Relaxed structures: YScIn2N4

Films of YScIn2N4 with (100) faces were cut to different thicknesses. Each has the bulk's composition, and bare surfaces. The in-plane lattice was held at the bulk's, and all atoms relaxed.

The (100) surface of YScIn2N4 (I-4m2), 4.7 Å film, relaxed in r2SCAN (VASP):
16
Lattice="9.2425 0 0 0 4.7326 0 0 0 15.3548" pbc="T T F"
Y 6.939 0 6.348
N 6.998 2.366 6.372
N 0.054 0 6.47
In 2.288 0 6.642
N 4.541 0 6.613
Sc 0.045 2.366 6.593
In 4.571 2.366 6.598
N 2.291 2.366 6.655
N 6.912 0 8.7
In 6.909 2.366 8.712
N 9.163 2.366 8.742
Sc 4.666 0 8.762
In 9.193 0 8.756
N 4.675 2.366 8.885
N 2.376 0 8.983
Y 2.318 2.366 9.006

The (100) surface of YScIn2N4 (I-4m2), 4.7 Å film, relaxed in PBEsol (VASP):
16
Lattice="9.1855 0 0 0 4.7095 0 0 0 15.3548" pbc="T T F"
Y 6.895 0 6.371
N 6.978 2.355 6.376
N 0.044 0 6.47
In 2.271 0 6.642
N 4.52 0 6.611
Sc 0.029 2.355 6.602
In 4.548 2.355 6.605
N 2.271 2.355 6.656
N 6.864 0 8.699
In 6.864 2.355 8.713
N 9.112 2.355 8.744
Sc 4.621 0 8.752
In 9.141 0 8.75
N 4.637 2.355 8.885
N 2.386 0 8.979
Y 2.302 2.355 8.983

The (100) surface of YScIn2N4 (I-4m2), 7.1 Å film, relaxed in r2SCAN (VASP):
24
Lattice="9.2425 0 0 0 4.7326 0 0 0 17.7097" pbc="T T F"
In 2.288 0 6.511
N 4.547 0 6.55
Y 6.916 0 6.49
N 2.272 2.366 6.465
In 4.587 2.366 6.525
N 7.028 2.366 6.495
N 0.032 0 6.566
Sc 0.017 2.366 6.644
In 0.011 0 8.855
N 2.403 0 8.855
Sc 4.594 0 8.855
N 6.854 0 8.855
Y 2.366 2.366 8.855
N 4.666 2.366 8.855
In 6.915 2.366 8.855
N 9.24 2.366 8.855
N 0.032 0 11.144
Sc 0.017 2.366 11.066
In 2.288 0 11.199
N 4.547 0 11.16
Y 6.916 0 11.22
N 2.272 2.366 11.244
In 4.587 2.366 11.185
N 7.028 2.366 11.215

The (100) surface of YScIn2N4 (I-4m2), 7.1 Å film, relaxed in PBEsol (VASP):
24
Lattice="9.1855 0 0 0 4.7095 0 0 0 17.7097" pbc="T T F"
In 2.271 0 6.519
Y 6.872 0 6.519
N 2.251 2.355 6.478
In 4.561 2.355 6.535
N 6.998 2.355 6.502
N 0.024 0 6.571
N 4.523 0 6.557
Sc 0.012 2.355 6.661
In 0.017 0 8.855
N 2.401 0 8.855
Sc 4.557 0 8.855
N 6.801 0 8.855
N 0.007 2.355 8.855
Y 2.354 2.355 8.855
N 4.634 2.355 8.855
In 6.876 2.355 8.855
Sc 0.012 2.355 11.049
N 0.024 0 11.138
In 2.271 0 11.191
N 4.523 0 11.152
Y 6.872 0 11.191
N 2.251 2.355 11.232
In 4.561 2.355 11.175
N 6.998 2.355 11.207

The (100) surface of YScIn2N4 (I-4m2), 9.4 Å film, relaxed in r2SCAN (VASP):
32
Lattice="9.2425 0 0 0 4.7326 0 0 0 20.0645" pbc="T T F"
Y 6.913 0 6.427
N 6.998 2.366 6.446
N 0.044 0 6.533
In 2.287 0 6.533
N 2.285 2.366 6.511
N 4.53 0 6.586
Sc 0.043 2.366 6.63
In 4.575 2.366 6.553
In 0.013 0 8.828
Sc 4.6 0 8.835
N 6.858 0 8.758
In 6.927 2.366 8.79
N 9.229 2.366 8.808
N 2.399 0 8.918
Y 2.335 2.366 8.925
N 4.661 2.366 8.894
Y 6.956 0 11.139
N 7.021 2.366 11.146
N 0.04 0 11.171
In 4.634 2.366 11.236
Sc 9.222 2.366 11.229
In 2.306 0 11.274
N 4.608 0 11.256
N 2.237 2.366 11.306
Sc 4.664 0 13.435
In 9.197 0 13.512
N 4.665 2.366 13.531
In 6.908 2.366 13.532
N 9.152 2.366 13.478
N 2.377 0 13.619
N 6.906 0 13.553
Y 2.292 2.366 13.638

The (100) surface of YScIn2N4 (I-4m2), 9.4 Å film, relaxed in PBEsol (VASP):
32
Lattice="9.1855 0 0 0 4.7095 0 0 0 20.0645" pbc="T T F"
N 0.033 0 6.548
Y 6.869 0 6.457
N 2.266 2.355 6.533
N 6.974 2.355 6.458
In 2.269 0 6.553
N 4.507 0 6.601
In 4.548 2.355 6.57
Sc 0.034 2.355 6.656
In 0.014 0 8.833
Sc 4.568 0 8.843
N 6.805 0 8.764
In 6.886 2.355 8.793
N 9.179 2.355 8.819
N 2.396 0 8.924
Y 2.321 2.355 8.933
N 4.629 2.355 8.901
Y 6.914 0 11.131
N 6.989 2.355 11.14
N 0.036 0 11.163
N 4.587 0 11.245
In 4.607 2.355 11.232
Sc 9.161 2.355 11.221
In 2.293 0 11.272
N 2.212 2.355 11.3
Sc 4.627 0 13.408
N 6.858 0 13.532
In 9.141 0 13.495
N 4.626 2.355 13.517
In 6.862 2.355 13.512
N 9.1 2.355 13.464
N 2.381 0 13.607
Y 2.276 2.355 13.607

The (100) surface of YScIn2N4 (I-4m2), 11.8 Å film, relaxed in r2SCAN (VASP):
40
Lattice="9.2425 0 0 0 4.7326 0 0 0 22.4193" pbc="T T F"
Y 6.912 0 6.44
N 0.036 0 6.54
In 2.284 0 6.515
N 2.276 2.366 6.476
In 4.578 2.366 6.536
N 7.011 2.366 6.452
N 4.536 0 6.572
Sc 0.025 2.366 6.625
In -0.001 0 8.836
N 6.869 0 8.79
In 6.928 2.366 8.804
N 9.216 2.366 8.834
N 2.39 0 8.882
Sc 4.613 0 8.852
Y 2.339 2.366 8.878
N 4.67 2.366 8.875
N 0.035 0 11.21
In 2.312 0 11.21
N 4.6 0 11.21
Y 6.935 0 11.21
N 2.219 2.366 11.21
In 4.647 2.366 11.21
N 7.019 2.366 11.21
Sc 9.233 2.366 11.21
N 2.39 0 13.537
Y 2.339 2.366 13.542
N 4.67 2.366 13.544
In -0.001 0 13.583
Sc 4.613 0 13.567
N 6.869 0 13.629
In 6.928 2.366 13.616
N 9.216 2.366 13.586
N 4.536 0 15.847
Sc 0.025 2.366 15.794
N 0.036 0 15.879
In 2.284 0 15.904
N 2.276 2.366 15.943
In 4.578 2.366 15.883
Y 6.912 0 15.979
N 7.011 2.366 15.967

The (100) surface of YScIn2N4 (I-4m2), 11.8 Å film, relaxed in PBEsol (VASP):
40
Lattice="9.1855 0 0 0 4.7095 0 0 0 22.4193" pbc="T T F"
In 2.267 0 6.54
Y 6.867 0 6.482
N 2.256 2.355 6.502
N 6.984 2.355 6.474
N 0.026 0 6.562
N 4.512 0 6.596
In 4.552 2.355 6.56
Sc 0.017 2.355 6.658
In 0.001 0 8.849
N 6.817 0 8.806
In 6.886 2.355 8.817
N 2.389 0 8.893
Sc 4.58 0 8.869
Y 2.325 2.355 8.89
N 4.637 2.355 8.888
N 9.166 2.355 8.851
N 0.032 0 11.21
In 2.297 0 11.21
N 4.578 0 11.21
Y 6.893 0 11.21
N 2.193 2.355 11.21
In 4.619 2.355 11.21
N 6.984 2.355 11.21
Sc 9.177 2.355 11.21
N 2.389 0 13.526
Y 2.325 2.355 13.53
N 4.637 2.355 13.531
In 0.001 0 13.57
Sc 4.58 0 13.551
N 6.817 0 13.613
In 6.886 2.355 13.603
N 9.166 2.355 13.568
N 4.512 0 15.823
Sc 0.017 2.355 15.761
N 0.026 0 15.857
In 2.267 0 15.88
Y 6.867 0 15.938
N 2.256 2.355 15.917
In 4.552 2.355 15.859
N 6.984 2.355 15.945
